Relaxed structures from a DFT study of interstitial B in GaSb (F-43m)

They can include metastable forms and reference structures, such as a clean host or a free molecule. Learned potentials proposed many of the starting structures, and made any amorphous part.

A periodic cell (BGa27Sb27, charge +1), relaxed in r2SCAN+rVV10:
55
Lattice="9.157 0 -9.157 0 9.157 -9.157 9.157 9.157 0" pbc="T T T"
Ga 15.23 15.218 -18.213
Sb 10.516 10.553 -16.952
Sb 16.935 16.937 -16.857
Sb 13.658 13.681 -16.739
Ga 9.183 6.127 -15.255
Ga 12.155 9.175 -15.311
Ga 15.277 12.231 -15.249
Sb 13.696 10.738 -13.771
Sb 10.737 13.68 -13.811
Sb 10.695 7.658 -13.721
Sb 7.64 10.699 -13.718
Sb 16.791 13.747 -13.716
Sb 13.745 16.798 -13.721
Ga 6.115 6.119 -12.193
Ga 12.212 6.111 -12.206
Ga 9.164 9.168 -12.193
Ga 15.235 9.25 -12.235
Ga 12.221 12.23 -12.189
Ga 9.259 15.215 -12.244
Sb 10.687 4.599 -10.676
Sb 7.638 7.649 -10.672
Sb 13.711 7.646 -10.66
Sb 4.591 10.696 -10.67
Sb 10.694 10.697 -10.68
Sb 7.646 13.695 -10.667
Sb 13.751 13.747 -10.673
Sb 16.953 10.594 -10.509
Sb 10.61 16.938 -10.528
Ga 9.156 6.115 -9.154
Ga 6.131 3.034 -9.119
Ga 3.054 6.127 -9.124
B 0.025 9.137 -9.125
Ga 6.117 9.168 -9.145
Ga 12.195 9.18 -9.13
Ga 9.189 12.195 -9.123
Sb 7.634 4.6 -7.623
Sb 10.683 7.635 -7.63
Sb 4.589 7.658 -7.613
Sb 7.63 10.699 -7.617
Sb 13.73 10.695 -7.614
Sb 10.695 13.745 -7.612
Ga 9.136 3.003 -6.163
Ga 6.127 0.033 -6.106
Ga 3.065 3.069 -6.087
Ga 6.102 6.11 -6.096
Ga 12.22 6.13 -6.095
Ga 9.185 9.183 -6.119
Sb 4.581 4.599 -4.569
Sb 7.654 7.646 -4.604
Sb 10.694 10.698 -4.577
Ga 6.091 3.059 -3.06
Ga 3.044 0.033 -3.026
Ga 0.029 3.035 -3.018
Ga 7.597 7.556 -1.565
Ga 2.989 2.999 -0.017

A periodic cell (BGa27Sb27, charge -1), relaxed in r2SCAN+rVV10:
55
Lattice="9.157 0 -9.157 0 9.157 -9.157 9.157 9.157 0" pbc="T T T"
Ga 15.282 15.278 -18.189
Sb 10.442 10.478 -17.032
Sb 13.651 13.669 -16.792
Sb 16.882 16.97 -16.725
Ga 12.133 9.175 -15.339
Ga 15.241 12.222 -15.255
Ga 12.208 15.229 -15.264
Ga 9.134 6.123 -15.247
Ga 15.217 18.301 -15.209
Sb 13.714 10.682 -13.754
Sb 10.687 13.665 -13.816
Sb 10.687 7.641 -13.726
Sb 7.612 10.704 -13.721
Sb 16.784 13.725 -13.72
Sb 13.74 16.742 -13.732
Ga 6.118 6.097 -12.196
Ga 12.225 6.135 -12.19
Ga 9.158 9.176 -12.208
Ga 15.307 9.243 -12.158
Ga 12.218 12.219 -12.223
Ga 9.295 15.274 -12.189
Ga 12.262 18.293 -12.245
Sb 10.686 4.599 -10.696
Sb 7.635 7.645 -10.68
Sb 4.597 10.702 -10.704
Sb 10.694 10.699 -10.678
Sb 13.752 13.726 -10.685
Sb 13.74 7.659 -10.637
Sb 7.673 13.76 -10.645
Sb 10.749 16.966 -10.577
Sb 16.958 10.702 -10.493
Ga 3.068 6.119 -9.179
Ga 9.151 6.102 -9.156
Ga 6.106 9.174 -9.154
Ga 12.191 9.166 -9.129
Ga 9.18 12.208 -9.131
Ga 15.24 12.198 -9.13
Sb 7.612 4.595 -7.623
Sb 4.588 7.64 -7.625
Sb 10.681 7.624 -7.622
Sb 7.631 10.7 -7.616
Sb 13.717 10.694 -7.591
Sb 10.689 13.778 -7.623
Ga 9.129 2.957 -6.2
Ga 3.043 3.089 -6.094
Ga 6.122 6.134 -6.085
Ga 9.178 9.17 -6.111
Sb 4.585 4.608 -4.568
Sb 7.675 7.654 -4.564
Sb 10.711 10.69 -4.574
Ga 0.015 3.041 -3.053
Ga 6.127 3.101 -3.032
Ga 7.793 7.738 -1.368
B 9.046 9.047 -0.087
Ga 2.957 2.954 -0.034

A periodic cell (BGa27Sb27, atomic moments summing to 0.5 μB), relaxed in r2SCAN+rVV10:
55
Lattice="9.157 0 -9.157 0 9.157 -9.157 9.157 9.157 0" pbc="T T T"
Ga 15.249 15.245 -18.2
Sb 10.47 10.506 -17.001
Sb 13.648 13.677 -16.763
Sb 16.908 16.949 -16.792
Ga 9.163 6.12 -15.251
Ga 12.14 9.175 -15.331
Ga 15.258 12.228 -15.256
Ga 12.215 15.265 -15.251
Ga 6.099 9.157 -15.234
Sb 13.695 10.717 -13.77
Sb 10.71 13.676 -13.813
Sb 10.693 7.65 -13.726
Sb 7.629 10.702 -13.723
Sb 16.788 13.733 -13.718
Sb 13.747 16.774 -13.722
Ga 6.121 6.109 -12.193
Ga 12.222 6.125 -12.198
Ga 3.078 9.154 -12.209
Ga 9.163 9.174 -12.203
Ga 15.258 9.253 -12.207
Ga 12.217 12.229 -12.203
Ga 9.269 15.246 -12.218
Sb 10.689 4.603 -10.684
Sb 7.638 7.65 -10.675
Sb 4.591 10.702 -10.686
Sb 10.693 10.699 -10.679
Sb 7.656 13.73 -10.657
Sb 13.755 13.737 -10.677
Sb 13.725 7.656 -10.648
Sb 10.677 16.948 -10.555
Sb 16.954 10.642 -10.507
Ga 9.158 6.115 -9.152
Ga 6.11 9.174 -9.15
Ga 6.112 3.037 -9.122
Ga 3.061 6.119 -9.149
Ga 12.196 9.181 -9.126
Ga 9.184 12.205 -9.127
Sb 7.627 4.601 -7.623
Sb 4.588 7.649 -7.621
Sb 10.684 7.636 -7.622
Sb 7.632 10.7 -7.617
Sb 13.734 10.692 -7.598
Sb 10.698 13.754 -7.612
Ga 9.136 2.979 -6.187
Ga 3.061 3.071 -6.088
Ga 6.111 6.122 -6.09
Ga 9.181 9.181 -6.108
Sb 4.585 4.602 -4.567
Sb 7.658 7.653 -4.583
Sb 10.709 10.692 -4.569
Ga 0.027 3.039 -3.035
Ga 6.111 3.076 -3.046
Ga 7.692 7.658 -1.461
Ga 2.968 2.975 -0.023
B 9.099 9.062 -0.047

A periodic cell (BGa27Sb27, charge -1), relaxed in r2SCAN+rVV10:
55
Lattice="9.157 0 -9.157 0 9.157 -9.157 9.157 9.157 0" pbc="T T T"
Ga 12.129 12.071 -18.043
Sb 10.535 10.62 -16.651
Sb 13.777 13.71 -16.728
Sb 16.794 16.848 -16.746
Ga 6.189 9.254 -15.178
Ga 9.025 12.179 -15.155
Ga 15.306 12.216 -15.179
Ga 12.254 15.269 -15.237
Sb 10.692 7.704 -13.847
Sb 10.684 13.725 -13.765
Sb 13.734 10.652 -13.724
Sb 16.867 13.772 -13.701
Sb 13.76 16.834 -13.724
Sb 7.477 10.847 -13.518
Ga 9.121 9.198 -12.309
Ga 6.119 6.122 -12.211
Ga 12.185 12.186 -12.216
Ga 9.284 3.174 -12.096
Sb 16.775 10.647 -10.757
Sb 7.548 13.681 -10.769
Sb 7.658 7.668 -10.714
Sb 10.672 10.639 -10.7
Sb 13.742 13.72 -10.721
Sb 10.642 16.784 -10.726
Sb 13.681 7.421 -10.565
Sb 4.455 10.745 -10.604
Sb 10.825 4.623 -10.372
Ga 12.177 9.076 -9.19
Ga 6.131 9.234 -9.223
Ga 9.112 12.19 -9.218
Ga 15.258 12.163 -9.208
Ga 12.204 15.26 -9.227
Ga 9.179 6.195 -9.133
Ga 6.245 15.234 -9.054
Sb 7.705 4.551 -7.758
Sb 4.583 7.674 -7.747
Sb 13.749 10.569 -7.728
Sb 10.658 13.735 -7.723
Sb 7.634 10.702 -7.611
Sb 10.681 7.667 -7.548
Ga 6.246 6.187 -6.361
Ga 12.203 12.135 -6.294
Ga 3.083 9.173 -6.171
Ga 9.179 15.278 -6.163
Ga 9.177 9.231 -6.038
Sb 4.934 4.342 -5.058
Sb 7.627 7.62 -4.616
Sb 10.729 10.778 -4.558
Ga 3.182 5.908 -3.938
Ga 9.129 6.067 -3.084
Ga 6.005 9.004 -3.05
Ga 3.045 0.019 -3.047
Ga 5.015 4.016 -2.386
B 3.547 5.461 -2.007
Ga 9.133 9.155 -0.022

A periodic cell (BGa27Sb27, charge -1), relaxed in r2SCAN+rVV10:
55
Lattice="9.157 0 -9.157 0 9.157 -9.157 9.157 9.157 0" pbc="T T T"
Ga 12.548 12.434 -18.043
B 13.916 13.619 -16.929
Sb 16.792 16.656 -16.921
Sb 10.794 10.711 -16.843
Ga 15 12.426 -15.574
Ga 15.362 18.245 -15.354
Ga 9.215 12.147 -15.289
Sb 16.775 13.627 -13.862
Sb 10.734 7.558 -13.777
Sb 7.682 10.613 -13.797
Sb 13.812 10.69 -13.829
Sb 10.807 13.662 -13.847
Sb 13.857 16.811 -13.66
Ga 9.207 9.086 -12.267
Ga 6.153 12.113 -12.261
Ga 12.247 12.129 -12.27
Ga 9.218 15.068 -12.258
Ga 15.339 15.114 -12.238
Ga 3.044 9.214 -12.123
Sb 10.815 4.481 -10.655
Sb 13.878 7.486 -10.664
Sb 7.667 7.579 -10.73
Sb 10.74 10.611 -10.743
Sb 16.838 10.622 -10.726
Sb 7.678 13.619 -10.718
Sb 13.763 13.651 -10.713
Sb 10.689 16.708 -10.717
Sb 4.608 10.735 -10.637
Ga 12.294 9.079 -9.263
Ga 9.18 5.968 -9.231
Ga 0.065 9.118 -9.165
Ga 6.155 9.129 -9.206
Ga 9.224 12.118 -9.201
Ga 15.299 12.124 -9.19
Ga 12.268 15.221 -9.188
Ga 6.04 14.796 -9.054
Sb 10.566 7.699 -7.759
Sb 7.654 4.503 -7.657
Sb 4.62 7.614 -7.665
Sb 13.759 10.609 -7.665
Sb 7.563 10.766 -7.671
Sb 10.716 13.694 -7.68
Sb 13.21 6.509 -7.13
Ga 12.26 12.187 -6.152
Ga 6.139 6.068 -6.144
Ga 3.079 9.138 -6.122
Ga 9.038 9.239 -6.119
Ga 9.171 15.223 -6.147
Ga 11.033 7.239 -4.957
Sb 4.63 4.531 -4.6
Sb 7.683 7.555 -4.582
Sb 10.711 10.677 -4.621
Ga 0.032 3.048 -3.071
Ga 3.106 6.069 -3.053
Ga 6.129 9.098 -3.096

A periodic cell (BGa64Sb64, atomic moments summing to 0.6 μB), relaxed in r2SCAN+rVV10:
129
Lattice="-12.2093 0 12.2093 0 12.2093 12.2093 -12.2093 12.2093 0" pbc="T T T"
Ga -3.043 3.024 0.037
Ga -9.169 9.163 0.003
Ga -0.026 2.962 2.974
Ga -6.101 9.148 3.049
Ga -12.206 9.164 3.04
Ga -9.235 12.194 2.973
Ga -6.111 3.047 3.064
Ga -9.154 6.099 3.058
Ga -3.061 6.102 3.055
Ga -15.271 12.202 3.076
Sb -4.581 4.578 4.581
Sb -7.63 7.633 4.58
Sb -10.682 10.677 4.579
Sb -13.75 13.737 4.589
Ga -9.148 3.046 6.102
Ga -3.062 3.053 6.113
Ga -6.106 6.103 6.104
Ga -9.16 9.148 6.108
Ga -3.054 9.142 6.097
Ga -12.216 12.202 6.1
Ga -6.131 12.194 6.079
Ga -9.171 15.244 6.081
Ga -12.214 18.27 6.07
Sb -7.629 4.578 7.629
Sb -10.691 7.622 7.627
Sb -4.58 7.63 7.631
Sb -13.742 10.676 7.626
Sb -7.637 10.681 7.636
Sb -16.799 13.725 7.619
Sb -10.687 13.73 7.626
Sb -13.736 16.783 7.635
Ga -6.095 3.053 9.146
Ga -9.155 6.102 9.149
Ga -15.269 12.205 9.149
Ga -12.175 3.023 9.171
Ga -3.057 6.099 9.152
Ga -12.215 9.148 9.151
Ga -6.113 9.142 9.157
Ga -21.343 12.199 9.15
Ga -9.165 12.206 9.16
Ga -12.211 15.251 9.158
Ga -6.117 15.264 9.158
Ga -9.148 18.29 9.152
Sb -10.679 4.582 10.678
Sb -13.742 7.623 10.677
Sb -7.638 7.624 10.685
Sb -16.792 10.677 10.676
Sb -10.69 10.676 10.68
Sb -4.608 10.685 10.7
Sb -19.828 13.737 10.667
Sb -13.738 13.727 10.68
Sb -7.635 13.734 10.685
Sb -16.784 16.783 10.683
Sb -10.68 16.777 10.682
Sb -13.722 19.816 10.696
Ga -1.45 10.725 10.76
Ga -9.235 2.961 12.182
Ga -12.216 6.096 12.204
Ga -15.268 9.148 12.204
Ga -9.166 9.147 12.208
B -0.045 12.145 12.171
Ga -18.318 12.202 12.201
Ga -12.211 12.203 12.209
Ga -6.129 12.212 12.235
Ga -15.261 15.251 12.208
Ga -9.157 15.255 12.217
Ga -18.35 18.269 12.205
Ga -12.193 18.291 12.227
Ga -6.11 18.296 12.203
Ga -15.273 21.352 12.305
Sb -23.081 13.558 13.547
Sb -13.742 4.582 13.74
Sb -16.792 7.621 13.727
Sb -10.687 7.619 13.732
Sb -19.839 10.676 13.736
Sb -13.739 10.675 13.73
Sb -7.643 10.669 13.743
Sb -16.793 13.73 13.731
Sb -10.682 13.727 13.738
Sb -19.899 16.722 13.707
Sb -13.738 16.777 13.739
Sb -7.631 16.783 13.743
Sb -10.678 19.837 13.741
Sb -13.622 23.044 13.717
Sb -4.588 13.725 13.756
Sb -16.839 19.794 13.773
Ga -18.337 15.244 15.247
Ga -21.383 18.272 15.244
Ga -12.211 9.147 15.255
Ga -15.259 12.207 15.255
Ga -9.153 12.205 15.268
Ga -12.203 15.254 15.263
Ga -15.267 18.291 15.27
Ga -18.337 21.344 15.278
Sb -19.889 13.709 16.739
Sb -22.92 16.724 16.73
Sb -13.734 7.623 16.782
Sb -16.784 10.682 16.782
Sb -10.678 10.67 16.779
Sb -13.735 13.734 16.786
Sb -7.624 13.724 16.798
Sb -16.803 16.77 16.78
Sb -10.678 16.782 16.791
Sb -19.857 19.803 16.771
Sb -13.745 19.841 16.774
Sb -16.792 22.867 16.782
Ga -12.187 12.212 18.295
Ga -15.262 15.263 18.303
Ga -18.318 18.3 18.31
Ga -12.217 18.297 18.311
Ga -21.35 21.345 18.291
Ga -15.269 21.351 18.313
Ga -18.317 24.381 18.312
Sb -13.722 10.685 19.814
Sb -10.664 13.725 19.835
Sb -16.812 13.76 19.818
Sb -19.849 16.77 19.825
Sb -22.854 19.795 19.791
Sb -16.789 19.822 19.839
Sb -19.847 22.867 19.837
Sb -13.735 16.756 19.86
Ga -15.261 12.277 21.371
Ga -15.264 18.293 21.366
Ga -24.322 21.352 21.355
Ga -18.316 21.351 21.359
Sb -16.77 16.757 22.894
Sb -19.854 19.84 22.884
Sb -13.584 13.693 23.049
Sb -22.912 23.044 23.011

A periodic cell (BGa64Sb64, charge +1), relaxed in r2SCAN+rVV10:
129
Lattice="-12.2093 0 12.2093 0 12.2093 12.2093 -12.2093 12.2093 0" pbc="T T T"
Ga -3.03 3.026 0.025
Ga -9.178 9.176 0.027
Ga -3.029 0.016 3.029
Ga -0.013 2.991 2.993
Ga -3.067 6.106 3.049
Ga -12.184 9.177 3.033
Ga -9.209 12.198 3.001
Ga -6.112 3.054 3.062
Ga -9.149 6.093 3.062
Ga -6.104 9.146 3.053
Sb -4.58 4.577 4.579
Sb -7.631 7.628 4.579
Sb -10.677 10.682 4.586
Sb -13.737 13.735 4.582
Ga -3.064 3.046 6.104
Ga -9.15 3.054 6.1
Ga -6.109 6.101 6.101
Ga -0.011 6.062 6.065
Ga -9.159 9.146 6.106
Ga -3.069 9.136 6.085
Ga -12.215 12.203 6.105
Ga -6.138 12.196 6.072
Ga -9.166 15.249 6.097
Sb -7.63 4.577 7.629
Sb -10.697 7.627 7.623
Sb -4.582 7.624 7.627
Sb -13.739 10.678 7.628
Sb -7.641 10.682 7.628
Sb -16.791 13.721 7.627
Sb -10.688 13.728 7.628
Sb -13.734 16.771 7.626
Ga -6.105 3.046 9.145
Ga -9.161 6.107 9.142
Ga -3.071 6.078 9.138
Ga -6.125 9.137 9.139
Ga -9.182 0.015 9.182
Ga -12.186 3.026 9.181
Ga -12.216 9.153 9.153
Ga -15.264 12.201 9.155
Ga -9.168 12.204 9.157
Ga -12.213 15.247 9.158
Ga -6.121 15.269 9.161
Ga -9.144 18.292 9.161
Ga -1.558 10.634 10.649
Sb -10.677 4.585 10.679
Sb -13.739 7.628 10.68
Sb -7.642 7.623 10.682
Sb -16.791 10.678 10.68
Sb -10.692 10.677 10.678
Sb -4.625 10.681 10.687
Sb -19.836 13.735 10.681
Sb -13.738 13.724 10.68
Sb -7.639 13.731 10.678
Sb -16.792 16.772 10.684
Sb -10.681 16.772 10.676
Sb -13.73 19.785 10.685
Ga -9.218 2.99 12.196
Ga -12.216 6.102 12.204
Ga -6.144 6.063 12.199
Ga -15.267 9.152 12.204
Ga -9.169 9.153 12.204
B -24.4 12.226 12.232
Ga -18.315 12.203 12.205
Ga -12.213 12.202 12.206
Ga -6.131 12.222 12.23
Ga -15.262 15.248 12.205
Ga -9.159 15.252 12.212
Ga -12.188 18.281 12.23
Ga -6.109 18.305 12.203
Ga -15.29 21.332 12.298
Sb -23.031 13.585 13.597
Sb -13.738 4.584 13.741
Sb -16.796 7.627 13.724
Sb -10.689 7.625 13.73
Sb -19.832 10.681 13.741
Sb -13.74 10.678 13.727
Sb -7.641 10.671 13.736
Sb -16.791 13.729 13.73
Sb -10.689 13.726 13.73
Sb -4.587 13.736 13.743
Sb -19.887 16.736 13.728
Sb -13.741 16.772 13.736
Sb -7.632 16.78 13.733
Sb -10.677 19.826 13.743
Sb -13.574 23.042 13.651
Sb -16.835 19.783 13.777
Ga -9.169 6.09 15.249
Ga -12.215 9.154 15.249
Ga -6.12 9.152 15.271
Ga -15.262 12.204 15.251
Ga -9.161 12.207 15.257
Ga -18.323 15.249 15.253
Ga -12.207 15.253 15.259
Ga -15.258 18.292 15.274
Sb -19.88 13.727 16.748
Sb -22.899 16.736 16.741
Sb -13.735 7.623 16.776
Sb -16.79 10.682 16.778
Sb -10.681 10.67 16.777
Sb -13.74 13.73 16.779
Sb -7.634 13.724 16.787
Sb -16.798 16.778 16.783
Sb -10.687 16.78 16.787
Sb -19.847 19.823 16.78
Sb -13.739 19.854 16.765
Sb -16.769 22.88 16.764
Ga -9.147 9.151 18.298
Ga -12.188 12.221 18.288
Ga -15.258 15.269 18.298
Ga -18.315 18.31 18.313
Ga -12.218 18.305 18.311
Ga -15.262 21.361 18.313
Ga -18.318 24.405 18.311
Sb -13.731 10.681 19.793
Sb -10.676 13.735 19.832
Sb -16.836 13.776 19.792
Sb -19.843 16.778 19.829
Sb -22.851 19.782 19.791
Sb -16.791 19.835 19.837
Sb -13.742 16.761 19.86
Sb -19.864 22.88 19.858
Ga -15.293 12.292 21.336
Ga -24.327 21.333 21.337
Ga -15.264 18.311 21.365
Ga -18.316 21.361 21.367
Sb -16.768 16.761 22.886
Sb -19.863 19.854 22.89
Sb -13.586 13.646 23.043
Sb -22.977 23.044 23.057

A periodic cell (BGa64Sb64, charge -1), relaxed in r2SCAN+rVV10:
129
Lattice="-12.2093 0 12.2093 0 12.2093 12.2093 -12.2093 12.2093 0" pbc="T T T"
Ga -9.144 6.116 3.033
Ga -3.055 0.009 3.055
Ga -3.051 6.166 3.119
Ga -12.257 15.105 3.269
Sb -7.61 7.649 4.549
Sb -10.666 10.732 4.513
Sb -4.549 4.564 4.555
Sb -13.817 13.66 4.727
Ga -6.05 6.114 6.039
Ga -9.147 9.201 6.04
Ga -12.177 12.179 6.128
Ga -12.192 18.307 6.136
Ga -3.074 9.201 6.166
Ga -15.313 15.267 6.182
Ga -9.151 15.27 6.17
Sb -7.51 4.534 7.521
Sb -10.663 7.654 7.542
Sb -4.593 7.634 7.646
Sb -13.739 10.684 7.599
Sb -7.629 10.693 7.618
Sb -16.84 13.736 7.678
Sb -10.677 13.716 7.669
Sb -13.743 16.796 7.658
Ga -9.009 6.14 8.924
Ga -18.301 9.162 9.14
Ga -12.187 9.187 9.07
Ga -15.261 12.201 9.142
Ga -6.12 9.172 9.169
Ga -9.143 12.189 9.188
Ga -21.267 12.313 9.238
Ga -18.418 15.169 9.244
Ga -12.217 15.256 9.174
Ga -15.278 18.318 9.183
Sb -10.425 4.371 10.218
Sb -13.8 7.714 10.52
Sb -7.658 7.61 10.654
Sb -10.689 10.638 10.69
Sb -16.781 10.68 10.677
Sb -4.568 10.701 10.673
Sb -13.754 13.732 10.688
Sb -7.611 13.735 10.695
Sb -16.825 16.769 10.664
Sb -10.679 16.792 10.684
Sb -13.741 19.855 10.694
Sb -20.067 13.959 10.903
Ga -12.088 5.999 11.372
Ga -18.382 12.288 12.053
Ga -12.19 0.038 12.21
Ga -18.288 6.126 12.204
Ga -6.15 6.076 12.198
Ga -9.294 8.982 12.24
Ga -21.363 9.196 12.214
Ga -15.251 9.164 12.214
Ga -3.068 9.166 12.219
Ga -12.209 12.202 12.191
Ga -6.099 12.197 12.228
Ga -15.293 15.267 12.209
Ga -9.148 15.268 12.209
Ga -12.21 18.32 12.21
Ga -15.098 3.186 12.283
Ga -10.218 4.086 12.882
B -11.701 5.534 13.285
Sb -16.771 7.648 13.748
Sb -7.684 10.601 13.69
Sb -19.811 10.743 13.691
Sb -13.73 10.686 13.737
Sb -16.832 13.713 13.691
Sb -10.676 13.724 13.72
Sb -22.939 13.821 13.749
Sb -4.514 13.776 13.703
Sb -19.935 16.814 13.73
Sb -13.743 16.785 13.722
Sb -7.608 16.797 13.723
Sb -16.822 19.827 13.711
Sb -10.675 19.854 13.722
Sb -13.735 22.919 13.718
Sb -13.602 4.622 14.024
Sb -10.741 7.469 13.974
Ga -18.317 9.204 15.237
Ga -15.284 12.225 15.235
Ga -9.146 12.178 15.23
Ga -21.346 12.284 15.204
Ga -18.376 15.251 15.199
Ga -12.21 15.255 15.239
Ga -6.084 15.251 15.237
Ga -15.278 18.319 15.235
Ga -12.209 21.387 15.238
Ga -12.258 9.147 15.299
Ga -6.121 9.149 15.254
Ga -21.22 18.348 15.445
Sb -7.615 13.713 16.748
Sb -16.825 16.776 16.723
Sb -10.668 10.648 16.758
Sb -16.785 10.7 16.793
Sb -13.737 13.726 16.762
Sb -19.853 13.763 16.805
Sb -22.872 16.769 16.837
Sb -10.668 16.78 16.752
Sb -13.742 19.851 16.751
Sb -16.804 22.896 16.756
Sb -13.753 7.664 16.881
Sb -19.776 19.907 16.916
Ga -18.313 12.233 18.312
Ga -12.204 12.164 18.253
Ga -9.141 15.249 18.274
Ga -15.286 15.266 18.254
Ga -18.283 18.285 18.326
Ga -12.203 18.318 18.256
Ga -15.271 21.371 18.279
Ga -18.312 24.415 18.312
Ga -21.369 21.408 18.377
Sb -10.635 13.633 19.745
Sb -16.777 13.756 19.836
Sb -13.743 16.784 19.76
Sb -16.791 19.842 19.809
Sb -13.724 10.717 19.865
Sb -19.808 16.792 19.884
Sb -22.892 19.853 19.873
Sb -19.841 22.936 19.879
Ga -12.215 15.156 21.165
Ga -15.28 18.304 21.285
Ga -15.242 12.263 21.389
Ga -18.268 15.274 21.407
Ga -21.349 18.33 21.387
Ga -24.41 21.395 21.397
Sb -13.692 13.798 22.891
Sb -16.722 16.811 22.921
Sb -19.826 19.867 22.903
Sb -22.865 22.941 22.884

A periodic cell (BGa27Sb27, charge +1), relaxed in HSE06:
55
Lattice="9.157 0 -9.157 0 9.157 -9.157 9.157 9.157 0" pbc="T T T"
Ga 15.23 15.218 -18.213
Sb 10.516 10.553 -16.952
Sb 16.935 16.937 -16.857
Sb 13.658 13.681 -16.739
Ga 9.183 6.127 -15.255
Ga 12.155 9.175 -15.311
Ga 15.277 12.231 -15.249
Sb 13.696 10.738 -13.771
Sb 10.737 13.68 -13.811
Sb 10.695 7.658 -13.721
Sb 7.64 10.699 -13.718
Sb 16.791 13.747 -13.716
Sb 13.745 16.798 -13.721
Ga 6.115 6.119 -12.193
Ga 12.212 6.111 -12.206
Ga 9.164 9.168 -12.193
Ga 15.235 9.25 -12.235
Ga 12.221 12.23 -12.189
Ga 9.259 15.215 -12.244
Sb 10.687 4.599 -10.676
Sb 7.638 7.649 -10.672
Sb 13.711 7.646 -10.66
Sb 4.591 10.696 -10.67
Sb 10.694 10.697 -10.68
Sb 7.646 13.695 -10.667
Sb 13.751 13.747 -10.673
Sb 16.953 10.594 -10.509
Sb 10.61 16.938 -10.528
Ga 9.156 6.115 -9.154
Ga 6.131 3.034 -9.119
Ga 3.054 6.127 -9.124
B 0.025 9.137 -9.125
Ga 6.117 9.168 -9.145
Ga 12.195 9.18 -9.13
Ga 9.189 12.195 -9.123
Sb 7.634 4.6 -7.623
Sb 10.683 7.635 -7.63
Sb 4.589 7.658 -7.613
Sb 7.63 10.699 -7.617
Sb 13.73 10.695 -7.614
Sb 10.695 13.745 -7.612
Ga 9.136 3.003 -6.163
Ga 6.127 0.033 -6.106
Ga 3.065 3.069 -6.087
Ga 6.102 6.11 -6.096
Ga 12.22 6.13 -6.095
Ga 9.185 9.183 -6.119
Sb 4.581 4.599 -4.569
Sb 7.654 7.646 -4.604
Sb 10.694 10.698 -4.577
Ga 6.091 3.059 -3.06
Ga 3.044 0.033 -3.026
Ga 0.029 3.035 -3.018
Ga 7.597 7.556 -1.565
Ga 2.989 2.999 -0.017

A periodic cell (BGa27Sb27, net moment 1 μB), relaxed in HSE06:
55
Lattice="9.157 0 -9.157 0 9.157 -9.157 9.157 9.157 0" pbc="T T T"
Ga 15.249 15.245 -18.2
Sb 10.47 10.506 -17.001
Sb 13.648 13.677 -16.763
Sb 16.908 16.949 -16.792
Ga 9.163 6.12 -15.251
Ga 12.14 9.175 -15.331
Ga 15.258 12.228 -15.256
Ga 12.215 15.265 -15.251
Ga 6.099 9.157 -15.234
Sb 13.695 10.717 -13.77
Sb 10.71 13.676 -13.813
Sb 10.693 7.65 -13.726
Sb 7.629 10.702 -13.723
Sb 16.788 13.733 -13.718
Sb 13.747 16.774 -13.722
Ga 6.121 6.109 -12.193
Ga 12.222 6.125 -12.198
Ga 3.078 9.154 -12.209
Ga 9.163 9.174 -12.203
Ga 15.258 9.253 -12.207
Ga 12.217 12.229 -12.203
Ga 9.269 15.246 -12.218
Sb 10.689 4.603 -10.684
Sb 7.638 7.65 -10.675
Sb 4.591 10.702 -10.686
Sb 10.693 10.699 -10.679
Sb 7.656 13.73 -10.657
Sb 13.755 13.737 -10.677
Sb 13.725 7.656 -10.648
Sb 10.677 16.948 -10.555
Sb 16.954 10.642 -10.507
Ga 9.158 6.115 -9.152
Ga 6.11 9.174 -9.15
Ga 6.112 3.037 -9.122
Ga 3.061 6.119 -9.149
Ga 12.196 9.181 -9.126
Ga 9.184 12.205 -9.127
Sb 7.627 4.601 -7.623
Sb 4.588 7.649 -7.621
Sb 10.684 7.636 -7.622
Sb 7.632 10.7 -7.617
Sb 13.734 10.692 -7.598
Sb 10.698 13.754 -7.612
Ga 9.136 2.979 -6.187
Ga 3.061 3.071 -6.088
Ga 6.111 6.122 -6.09
Ga 9.181 9.181 -6.108
Sb 4.585 4.602 -4.567
Sb 7.658 7.653 -4.583
Sb 10.709 10.692 -4.569
Ga 0.027 3.039 -3.035
Ga 6.111 3.076 -3.046
Ga 7.692 7.658 -1.461
Ga 2.968 2.975 -0.023
B 9.099 9.062 -0.047

A periodic cell (BGa27Sb27, charge -1), relaxed in HSE06:
55
Lattice="9.157 0 -9.157 0 9.157 -9.157 9.157 9.157 0" pbc="T T T"
Ga 12.142 12.069 -18.06
Sb 10.55 10.619 -16.663
Sb 13.769 13.718 -16.734
Sb 16.792 16.848 -16.733
Ga 6.204 9.267 -15.16
Ga 15.298 12.218 -15.183
Ga 12.244 15.262 -15.225
Ga 9.028 12.147 -15.146
Sb 10.68 7.706 -13.855
Sb 10.667 13.718 -13.757
Sb 13.736 10.652 -13.72
Sb 16.862 13.763 -13.695
Sb 13.765 16.835 -13.729
Sb 7.443 10.888 -13.492
Ga 9.107 9.217 -12.33
Ga 6.124 6.127 -12.211
Ga 12.186 12.189 -12.218
Ga 9.29 3.17 -12.096
Sb 16.778 10.649 -10.757
Sb 7.545 13.691 -10.76
Sb 7.67 7.673 -10.719
Sb 10.663 10.643 -10.71
Sb 13.748 13.72 -10.723
Sb 10.647 16.785 -10.729
Sb 13.676 7.417 -10.56
Sb 4.473 10.746 -10.619
Sb 10.831 4.621 -10.379
Ga 12.173 9.085 -9.189
Ga 6.134 9.232 -9.227
Ga 9.101 12.189 -9.225
Ga 15.262 12.163 -9.203
Ga 12.207 15.258 -9.227
Ga 9.179 6.187 -9.13
Ga 6.242 15.243 -9.051
Sb 7.719 4.533 -7.745
Sb 4.59 7.671 -7.749
Sb 13.759 10.568 -7.716
Sb 10.657 13.727 -7.726
Sb 7.629 10.704 -7.612
Sb 10.681 7.664 -7.546
Ga 6.252 6.175 -6.367
Ga 12.204 12.132 -6.292
Ga 3.087 9.168 -6.17
Ga 9.174 15.263 -6.161
Ga 9.169 9.226 -6.043
Sb 4.919 4.361 -5.062
Sb 7.62 7.618 -4.617
Sb 10.726 10.772 -4.562
Ga 3.191 5.932 -3.928
Ga 9.12 6.068 -3.078
Ga 3.05 0.022 -3.049
Ga 6.004 9.003 -3.044
Ga 5.03 4.013 -2.397
B 3.55 5.45 -2.017
Ga 9.132 9.148 -0.021
